Relaxed structures: KH4F5

In KH4F5, one K atom in 4 was replaced by Mg, Tl or Ra. All runs used one cell of 40 atoms, in which the atoms and the lattice relaxed.

KH4F5 (C2/c), relaxed in r2SCAN:
{"group": "C2/c", "cell": {"a": 8.809, "b": 12.8, "c": 6.229, "beta": 135.0}, "sites": [["F", "4e", 0, 0.3754, 0.25], ["F", "8f", 0.2021, 0.2725, 0.1919], ["F", "8f", 0.2399, 0.0225, 0.2878], ["H", "8f", 0.1206, 0.312, 0.2151], ["H", "8f", 0.1555, 0.4379, 0.5261], ["K", "4e", 0, 0.125, 0.75]]}

KH4F5 (started in C2/c), relaxed in PBEsol (doubtful: it relaxed to a cell whose proportions differ from the given one's by over 8%):
{"group": "I4_1/a", "origin": 2, "cell": {"a": 6.278, "c": 12.955}, "sites": [["F", "4b", 0, 0.25, 0.625], ["F", "16f", 0.1952, 0.0156, 0.2754], ["H", "16f", 0.1147, 0.408, 0.6857], ["K", "4a", 0, 0.25, 0.125]]}

KH4F5 (C2/c), relaxed in r2SCAN+SOC:
{"group": "C2/c", "cell": {"a": 8.798, "b": 12.788, "c": 6.221, "beta": 134.99}, "sites": [["F", "4e", 0, 0.375, 0.25], ["F", "8f", 0.2034, 0.2719, 0.1949], ["F", "8f", 0.2415, 0.0219, 0.2879], ["H", "8f", 0.1213, 0.3117, 0.2167], ["H", "8f", 0.1546, 0.4383, 0.526], ["K", "4e", 0, 0.125, 0.75]]}

KH4F5 (C2/c), relaxed in HSE06:
{"group": "C2/c", "cell": {"a": 8.998, "b": 13.205, "c": 6.355, "beta": 134.91}, "sites": [["F", "4e", 0, 0.3751, 0.25], ["F", "8f", 0.1864, 0.2794, 0.7064], ["F", "8f", 0.2294, 0.0294, 0.6653], ["H", "8f", 0.1114, 0.3157, 0.5239], ["H", "8f", 0.1636, 0.4343, 0.3033], ["K", "4e", 0, 0.1251, 0.75]]}

Mg substituting for K in KH4F5 (C2/c), 1 in 4, relaxed in r2SCAN:
{"group": "C2", "cell": {"a": 8.547, "b": 12.753, "c": 8.567, "beta": 90.07}, "sites": [["F", "2a", 0, 0.9938, 0], ["F", "2b", 0, 0.5051, 0.5], ["F", "4c", 0.0207, 0.3598, 0.7657], ["F", "4c", 0.0215, 0.8613, 0.3401], ["F", "4c", 0.0248, 0.0644, 0.2656], ["F", "4c", 0.0339, 0.6106, 0.7346], ["F", "4c", 0.165, 0.1329, 0.509], ["F", "4c", 0.2248, 0.6521, 0.033], ["F", "4c", 0.2367, 0.9318, 0.5427], ["F", "4c", 0.2377, 0.888, 0.983], ["F", "4c", 0.2481, 0.7503, 0.2884], ["H", "4c", 0.0115, 0.0361, 0.1595], ["H", "4c", 0.0202, 0.5688, 0.641], ["H", "4c", 0.1147, 0.817, 0.3235], ["H", "4c", 0.1154, 0.3204, 0.7468], ["H", "4c", 0.1426, 0.929, 0.991], ["H", "4c", 0.1584, 0.4607, 0.4761], ["H", "4c", 0.1989, 0.1775, 0.5979], ["H", "4c", 0.2286, 0.6899, 0.1298], ["K", "2a", 0, 0.5026, 0], ["K", "4c", 0.2414, 0.2497, 0.2465], ["Mg", "2b", 0, 0.9977, 0.5]]}

Mg substituting for K in KH4F5 (C2/c), 1 in 4, relaxed in PBEsol (doubtful: it relaxed to a cell whose proportions differ from the given one's by over 8%):
{"group": "C2", "cell": {"a": 8.645, "b": 12.736, "c": 8.631, "beta": 90.19}, "sites": [["F", "2a", 0, 0.9957, 0], ["F", "2b", 0, 0.5044, 0.5], ["F", "4c", 0.02, 0.1461, 0.726], ["F", "4c", 0.0241, 0.6386, 0.162], ["F", "4c", 0.0306, 0.4318, 0.238], ["F", "4c", 0.0366, 0.8917, 0.7659], ["F", "4c", 0.1656, 0.3662, 0.9886], ["F", "4c", 0.2205, 0.8461, 0.4675], ["F", "4c", 0.2359, 0.6077, 0.5248], ["F", "4c", 0.2394, 0.5707, 0.9552], ["F", "4c", 0.2485, 0.7504, 0.2166], ["H", "4c", 0.0151, 0.4614, 0.3438], ["H", "4c", 0.0223, 0.9331, 0.8614], ["H", "4c", 0.1162, 0.1847, 0.7477], ["H", "4c", 0.1183, 0.6831, 0.1791], ["H", "4c", 0.1399, 0.5668, 0.514], ["H", "4c", 0.1559, 0.0405, 0.0249], ["H", "4c", 0.1992, 0.322, 0.898], ["H", "4c", 0.2262, 0.8087, 0.3688], ["K", "2b", 0, 0.998, 0.5], ["K", "4c", 0.2435, 0.2503, 0.2529], ["Mg", "2a", 0, 0.502, 0]]}

Mg substituting for K in KH4F5 (C2/c), 1 in 4, relaxed in r2SCAN+SOC:
{"group": "C2", "cell": {"a": 8.51, "b": 12.806, "c": 8.548, "beta": 90.11}, "sites": [["F", "2a", 0, 0.9917, 0], ["F", "2b", 0, 0.5072, 0.5], ["F", "4c", 0.0204, 0.8601, 0.3391], ["F", "4c", 0.0207, 0.3624, 0.762], ["F", "4c", 0.0234, 0.0628, 0.2659], ["F", "4c", 0.0324, 0.6124, 0.7353], ["F", "4c", 0.1657, 0.1331, 0.5084], ["F", "4c", 0.2286, 0.6508, 0.0335], ["F", "4c", 0.2366, 0.9327, 0.5405], ["F", "4c", 0.2385, 0.8861, 0.9865], ["F", "4c", 0.2492, 0.7505, 0.288], ["H", "4c", 0.0108, 0.0343, 0.1596], ["H", "4c", 0.0197, 0.5708, 0.6413], ["H", "4c", 0.1144, 0.8164, 0.3222], ["H", "4c", 0.1152, 0.3219, 0.7453], ["H", "4c", 0.1429, 0.927, 0.9929], ["H", "4c", 0.1582, 0.4621, 0.4776], ["H", "4c", 0.1987, 0.1777, 0.5977], ["H", "4c", 0.2309, 0.6895, 0.1298], ["K", "2a", 0, 0.503, 0], ["K", "4c", 0.2405, 0.2501, 0.2463], ["Mg", "2b", 0, 0.9971, 0.5]]}

Tl substituting for K in KH4F5 (C2/c), 1 in 4, relaxed in r2SCAN:
{"group": "C2", "cell": {"a": 8.844, "b": 12.926, "c": 8.838, "beta": 90.04}, "sites": [["F", "2a", 0, 0.0005, 0], ["F", "2b", 0, 0.4993, 0.5], ["F", "4c", 0.0189, 0.1475, 0.7194], ["F", "4c", 0.019, 0.6496, 0.2394], ["F", "4c", 0.0242, 0.3894, 0.2788], ["F", "4c", 0.0302, 0.8987, 0.7687], ["F", "4c", 0.2215, 0.11, 0.0277], ["F", "4c", 0.2215, 0.8547, 0.4795], ["F", "4c", 0.2309, 0.6017, 0.5269], ["F", "4c", 0.237, 0.3486, 0.9826], ["F", "4c", 0.2496, 0.25, 0.7479], ["H", "4c", 0.015, 0.4331, 0.3678], ["H", "4c", 0.0184, 0.9371, 0.8619], ["H", "4c", 0.1109, 0.1873, 0.7308], ["H", "4c", 0.1129, 0.6884, 0.2444], ["H", "4c", 0.1323, 0.0667, 0.0171], ["H", "4c", 0.1381, 0.5628, 0.5162], ["H", "4c", 0.2337, 0.8147, 0.3875], ["H", "4c", 0.2412, 0.3099, 0.8886], ["K", "2b", 0, 0.0003, 0.5], ["K", "4c", 0.2494, 0.75, 0.7455], ["Tl", "2a", 0, 0.4997, 0]]}

Tl substituting for K in KH4F5 (C2/c), 1 in 4, relaxed in PBEsol (doubtful: it relaxed to a cell whose proportions differ from the given one's by over 8%):
{"group": "C2", "cell": {"a": 8.917, "b": 13.106, "c": 8.92, "beta": 90.01}, "sites": [["F", "2a", 0, 0.9999, 0], ["F", "2b", 0, 0.5003, 0.5], ["F", "4c", 0.0193, 0.8468, 0.2721], ["F", "4c", 0.0205, 0.3486, 0.7889], ["F", "4c", 0.0334, 0.1054, 0.2217], ["F", "4c", 0.038, 0.5977, 0.7307], ["F", "4c", 0.2137, 0.6495, 0.0212], ["F", "4c", 0.2222, 0.3954, 0.463], ["F", "4c", 0.2253, 0.1549, 0.5181], ["F", "4c", 0.2303, 0.9017, 0.9648], ["F", "4c", 0.2495, 0.2498, 0.7517], ["H", "4c", 0.0204, 0.0634, 0.131], ["H", "4c", 0.0234, 0.5603, 0.6365], ["H", "4c", 0.1137, 0.31, 0.7747], ["H", "4c", 0.1147, 0.8093, 0.2633], ["H", "4c", 0.1312, 0.437, 0.4771], ["H", "4c", 0.1363, 0.9396, 0.9782], ["H", "4c", 0.2287, 0.6882, 0.1144], ["H", "4c", 0.2337, 0.1923, 0.6134], ["K", "2a", 0, 0.4998, 0], ["K", "4c", 0.2497, 0.75, 0.754], ["Tl", "2b", 0, 0.0003, 0.5]]}

Tl substituting for K in KH4F5 (C2/c), 1 in 4, relaxed in r2SCAN+SOC:
{"group": "C2", "cell": {"a": 8.839, "b": 12.935, "c": 8.835, "beta": 90.02}, "sites": [["F", "2a", 0, 0.0004, 0], ["F", "2b", 0, 0.4994, 0.5], ["F", "4c", 0.019, 0.6493, 0.2388], ["F", "4c", 0.0192, 0.1474, 0.72], ["F", "4c", 0.024, 0.3896, 0.2785], ["F", "4c", 0.0296, 0.8985, 0.7688], ["F", "4c", 0.2216, 0.1099, 0.0271], ["F", "4c", 0.222, 0.8547, 0.4795], ["F", "4c", 0.2308, 0.6019, 0.5267], ["F", "4c", 0.2368, 0.3488, 0.9822], ["F", "4c", 0.2498, 0.25, 0.748], ["H", "4c", 0.0147, 0.4332, 0.3677], ["H", "4c", 0.0181, 0.937, 0.8619], ["H", "4c", 0.1112, 0.1872, 0.7312], ["H", "4c", 0.113, 0.6881, 0.2437], ["H", "4c", 0.1324, 0.0666, 0.0168], ["H", "4c", 0.138, 0.5629, 0.5162], ["H", "4c", 0.2341, 0.8148, 0.3875], ["H", "4c", 0.241, 0.31, 0.8883], ["K", "2b", 0, 0.0003, 0.5], ["K", "4c", 0.2495, 0.75, 0.7458], ["Tl", "2a", 0, 0.4997, 0]]}

Tl substituting for K in KH4F5 (C2/c), 1 in 4, relaxed in HSE06:
{"group": "C2", "cell": {"a": 9.082, "b": 13.393, "c": 9.075, "beta": 90.15}, "sites": [["F", "2a", 0, 0, 0], ["F", "2b", 0, 0.4995, 0.5], ["F", "4c", 0.0202, 0.6594, 0.2209], ["F", "4c", 0.0224, 0.1566, 0.7007], ["F", "4c", 0.0442, 0.3989, 0.2814], ["F", "4c", 0.0483, 0.908, 0.7715], ["F", "4c", 0.2038, 0.8463, 0.4774], ["F", "4c", 0.2165, 0.3379, 0.9798], ["F", "4c", 0.2187, 0.0999, 0.0484], ["F", "4c", 0.2278, 0.5927, 0.5445], ["F", "4c", 0.2499, 0.2501, 0.7464], ["H", "4c", 0.0277, 0.4379, 0.369], ["H", "4c", 0.0304, 0.9422, 0.8628], ["H", "4c", 0.1126, 0.6938, 0.2331], ["H", "4c", 0.1127, 0.192, 0.7187], ["H", "4c", 0.1308, 0.0618, 0.0297], ["H", "4c", 0.1368, 0.5579, 0.5276], ["H", "4c", 0.2218, 0.8105, 0.3874], ["H", "4c", 0.2283, 0.3043, 0.887], ["K", "2b", 0, 0.0006, 0.5], ["K", "4c", 0.2499, 0.7499, 0.745], ["Tl", "2a", 0, 0.4996, 0]]}

Ra substituting for K in KH4F5 (C2/c), 1 in 4, relaxed in r2SCAN:
{"group": "C2", "cell": {"a": 8.931, "b": 13.373, "c": 8.941, "beta": 90.1}, "sites": [["F", "2a", 0, 0.0055, 0], ["F", "2b", 0, 0.4944, 0.5], ["F", "4c", 0.0191, 0.1519, 0.7084], ["F", "4c", 0.0195, 0.6577, 0.2051], ["F", "4c", 0.0362, 0.3989, 0.2743], ["F", "4c", 0.048, 0.9035, 0.7698], ["F", "4c", 0.2012, 0.339, 0.9848], ["F", "4c", 0.2125, 0.852, 0.4753], ["F", "4c", 0.2259, 0.0997, 0.0467], ["F", "4c", 0.2302, 0.5972, 0.5364], ["F", "4c", 0.2472, 0.7502, 0.2443], ["H", "4c", 0.0217, 0.4355, 0.3691], ["H", "4c", 0.0297, 0.9413, 0.8596], ["H", "4c", 0.1116, 0.1871, 0.7247], ["H", "4c", 0.1132, 0.6951, 0.2235], ["H", "4c", 0.1308, 0.0642, 0.0289], ["H", "4c", 0.1405, 0.5585, 0.5216], ["H", "4c", 0.2232, 0.3031, 0.8911], ["H", "4c", 0.2254, 0.8151, 0.3838], ["K", "2b", 0, 0.0003, 0.5], ["K", "4c", 0.2492, 0.25, 0.264], ["Ra", "2a", 0, 0.4997, 0]]}

Ra substituting for K in KH4F5 (C2/c), 1 in 4, relaxed in PBEsol (doubtful: it relaxed to a cell whose proportions differ from the given one's by over 8%):
{"group": "C2", "cell": {"a": 8.995, "b": 13.404, "c": 9.006, "beta": 90.05}, "sites": [["F", "2a", 0, 0.0038, 0], ["F", "2b", 0, 0.4965, 0.5], ["F", "4c", 0.0196, 0.3454, 0.7936], ["F", "4c", 0.0225, 0.8434, 0.3001], ["F", "4c", 0.0415, 0.0949, 0.2278], ["F", "4c", 0.0496, 0.5951, 0.7293], ["F", "4c", 0.1989, 0.1588, 0.5191], ["F", "4c", 0.2079, 0.6519, 0.0243], ["F", "4c", 0.2279, 0.4063, 0.4516], ["F", "4c", 0.2299, 0.9041, 0.9584], ["F", "4c", 0.2473, 0.7499, 0.2555], ["H", "4c", 0.0248, 0.0596, 0.1309], ["H", "4c", 0.0306, 0.5578, 0.6379], ["H", "4c", 0.1132, 0.3103, 0.7765], ["H", "4c", 0.1165, 0.8052, 0.2804], ["H", "4c", 0.1308, 0.4408, 0.4702], ["H", "4c", 0.1385, 0.9422, 0.9748], ["H", "4c", 0.2218, 0.1958, 0.6132], ["H", "4c", 0.2222, 0.6884, 0.1172], ["K", "2a", 0, 0.4996, 0], ["K", "4c", 0.2496, 0.2499, 0.2378], ["Ra", "2b", 0, 0.0006, 0.5]]}

Ra substituting for K in KH4F5 (C2/c), 1 in 4, relaxed in r2SCAN+SOC:
{"group": "C2", "cell": {"a": 8.931, "b": 13.376, "c": 8.935, "beta": 90.07}, "sites": [["F", "2a", 0, 0.0055, 0], ["F", "2b", 0, 0.4944, 0.5], ["F", "4c", 0.0192, 0.1518, 0.7085], ["F", "4c", 0.0197, 0.6576, 0.2047], ["F", "4c", 0.0352, 0.3987, 0.274], ["F", "4c", 0.0479, 0.9036, 0.7701], ["F", "4c", 0.2006, 0.3391, 0.9847], ["F", "4c", 0.2129, 0.852, 0.4748], ["F", "4c", 0.2263, 0.0996, 0.0465], ["F", "4c", 0.2302, 0.5976, 0.5358], ["F", "4c", 0.2472, 0.7501, 0.2442], ["H", "4c", 0.021, 0.4354, 0.3689], ["H", "4c", 0.0296, 0.9414, 0.8599], ["H", "4c", 0.1116, 0.1871, 0.7247], ["H", "4c", 0.1134, 0.6951, 0.2229], ["H", "4c", 0.1311, 0.0641, 0.0289], ["H", "4c", 0.1405, 0.5587, 0.5214], ["H", "4c", 0.2228, 0.3032, 0.8909], ["H", "4c", 0.2256, 0.8151, 0.3833], ["K", "2b", 0, 0.0003, 0.5], ["K", "4c", 0.2492, 0.25, 0.2639], ["Ra", "2a", 0, 0.4997, 0]]}

Ra substituting for K in KH4F5 (C2/c), 1 in 4, relaxed in HSE06:
{"group": "C2", "cell": {"a": 9.135, "b": 13.652, "c": 9.137, "beta": 90.07}, "sites": [["F", "2a", 0, 0.0026, 0], ["F", "2b", 0, 0.4979, 0.5], ["F", "4c", 0.0221, 0.34, 0.804], ["F", "4c", 0.0254, 0.8402, 0.3028], ["F", "4c", 0.0485, 0.0915, 0.224], ["F", "4c", 0.0549, 0.5912, 0.728], ["F", "4c", 0.1932, 0.1619, 0.5222], ["F", "4c", 0.2001, 0.6564, 0.0269], ["F", "4c", 0.2248, 0.4105, 0.4456], ["F", "4c", 0.2274, 0.908, 0.9522], ["F", "4c", 0.2477, 0.7499, 0.2543], ["H", "4c", 0.0292, 0.0577, 0.1317], ["H", "4c", 0.0342, 0.5573, 0.6387], ["H", "4c", 0.1124, 0.3076, 0.7823], ["H", "4c", 0.1161, 0.8045, 0.2828], ["H", "4c", 0.1319, 0.4433, 0.4666], ["H", "4c", 0.1386, 0.9431, 0.9707], ["H", "4c", 0.2172, 0.1967, 0.6123], ["H", "4c", 0.2176, 0.6903, 0.117], ["K", "2a", 0, 0.4997, 0], ["K", "4c", 0.25, 0.2498, 0.2377], ["Ra", "2b", 0, 0.0001, 0.5]]}
